Relaxed structures: Hf2V3Pt

In Hf2V3Pt, every V atom was replaced by Cr, Ta or W. Each began in the structure of Hf2V3Pt, and the atoms and the lattice relaxed within its symmetry.

Hf2V3Pt (R-3m), relaxed in mBEEF (VASP):
{"group": "R-3m", "cell": {"a": 5.028, "c": 13.08}, "sites": [["Hf", "6c", 0, 0, 0.3742], ["Pt", "3a", 0, 0, 0], ["V", "9d", 0, 0.5, 0.5]]}

Hf2Cr3Pt (R-3m), relaxed in PBEsol (our DFT code):
{"group": "R-3m", "cell": {"a": 4.867, "c": 13.081}, "sites": [["Cr", "9d", 0, 0.5, 0.5], ["Hf", "6c", 0, 0, 0.3795], ["Pt", "3a", 0, 0, 0]]}

Hf2Cr3Pt (R-3m), relaxed in mBEEF (VASP):
{"group": "R-3m", "cell": {"a": 4.804, "c": 13.223}, "sites": [["Cr", "9d", 0, 0.5, 0.5], ["Hf", "6c", 0, 0, 0.3819], ["Pt", "3a", 0, 0, 0]]}

Hf2Cr3Pt (R-3m), relaxed in HSE06 (our DFT code):
{"group": "R-3m", "cell": {"a": 4.853, "c": 13.296}, "sites": [["Cr", "9d", 0, 0.5, 0.5], ["Hf", "6c", 0, 0, 0.3819], ["Pt", "3a", 0, 0, 0]]}

Hf2Ta3Pt (R-3m), relaxed in PBEsol (our DFT code):
{"group": "R-3m", "cell": {"a": 5.382, "c": 13.433}, "sites": [["Hf", "6c", 0, 0, 0.3731], ["Pt", "3a", 0, 0, 0], ["Ta", "9d", 0, 0.5, 0.5]]}

Hf2Ta3Pt (R-3m), relaxed in mBEEF (VASP):
{"group": "R-3m", "cell": {"a": 5.333, "c": 13.437}, "sites": [["Hf", "6c", 0, 0, 0.3727], ["Pt", "3a", 0, 0, 0], ["Ta", "9d", 0, 0.5, 0.5]]}

Hf2Ta3Pt (R-3m), relaxed in HSE06 (our DFT code):
{"group": "R-3m", "cell": {"a": 5.45, "c": 13.413}, "sites": [["Hf", "6c", 0, 0, 0.3741], ["Pt", "3a", 0, 0, 0], ["Ta", "9d", 0, 0.5, 0.5]]}

Hf2W3Pt (R-3m), relaxed in PBEsol (our DFT code):
{"group": "R-3m", "cell": {"a": 5.204, "c": 13.474}, "sites": [["Hf", "6c", 0, 0, 0.3747], ["Pt", "3a", 0, 0, 0], ["W", "9d", 0, 0.5, 0.5]]}

Hf2W3Pt (R-3m), relaxed in mBEEF (VASP):
{"group": "R-3m", "cell": {"a": 5.166, "c": 13.441}, "sites": [["Hf", "6c", 0, 0, 0.3752], ["Pt", "3a", 0, 0, 0], ["W", "9d", 0, 0.5, 0.5]]}

Hf2W3Pt (R-3m), relaxed in HSE06 (our DFT code):
{"group": "R-3m", "cell": {"a": 5.227, "c": 13.551}, "sites": [["Hf", "6c", 0, 0, 0.375], ["Pt", "3a", 0, 0, 0], ["W", "9d", 0, 0.5, 0.5]]}

Hf2Ta3Pt (R-3m), held on the lattice of Hf2V3Pt, relaxed in r2SCAN (our DFT code):
{"group": "R-3m", "cell": {"a": 5.08, "c": 13.095}, "sites": [["Hf", "6c", 0, 0, 0.3722], ["Pt", "3a", 0, 0, 0], ["Ta", "9d", 0, 0.5, 0.5]]}

Hf2Ta3Pt (R-3m), held on the lattice of Hf2V3Pt, relaxed in PBEsol (our DFT code):
{"group": "R-3m", "cell": {"a": 5.03, "c": 13.067}, "sites": [["Hf", "6c", 0, 0, 0.372], ["Pt", "3a", 0, 0, 0], ["Ta", "9d", 0, 0.5, 0.5]]}

Hf2Ta3Pt (R-3m), held on the lattice of Hf2V3Pt, relaxed in mBEEF (VASP):
{"group": "R-3m", "cell": {"a": 5.028, "c": 13.079}, "sites": [["Hf", "6c", 0, 0, 0.3719], ["Pt", "3a", 0, 0, 0], ["Ta", "9d", 0, 0.5, 0.5]]}

Hf2Ta3Pt (R-3m), held on the lattice of Hf2V3Pt, relaxed in HSE06 (our DFT code):
{"group": "R-3m", "cell": {"a": 5.07, "c": 13.073}, "sites": [["Hf", "6c", 0, 0, 0.3723], ["Pt", "3a", 0, 0, 0], ["Ta", "9d", 0, 0.5, 0.5]]}
